Relaxed structures: CdHgTe2

In CdHgTe2, every Te atom was replaced by S or Se. Each began in the structure of CdHgTe2, and the atoms and the lattice relaxed within its symmetry.

CdHgS2 (C2), relaxed in PBE (VASP):
{"group": "C2", "cell": {"a": 20.403, "b": 4.152, "c": 7.202, "beta": 110.23}, "sites": [["Cd", "2a", 0, 0.0604, 0], ["Cd", "4c", 0.1668, 0.9642, 0.8698], ["Hg", "2b", 0, 0.4986, 0.5], ["Hg", "4c", 0.1652, 0.512, 0.3154], ["S", "4c", 0.0818, 0.4257, 0.8388], ["S", "4c", 0.0836, 0.9176, 0.3424], ["S", "4c", 0.2469, 0.1509, 0.2392]]}

CdHgSe2 (C2), relaxed in PBE (VASP):
{"group": "C2", "cell": {"a": 21.093, "b": 4.341, "c": 7.528, "beta": 110.08}, "sites": [["Cd", "2b", 0, 0.0701, 0.5], ["Cd", "4c", 0.1685, 0.9561, 0.3822], ["Hg", "2a", 0, 0.5267, 0], ["Hg", "4c", 0.1637, 0.5056, 0.8161], ["Se", "4c", 0.0824, 0.925, 0.8454], ["Se", "4c", 0.083, 0.4238, 0.3426], ["Se", "4c", 0.2485, 0.1411, 0.7461]]}
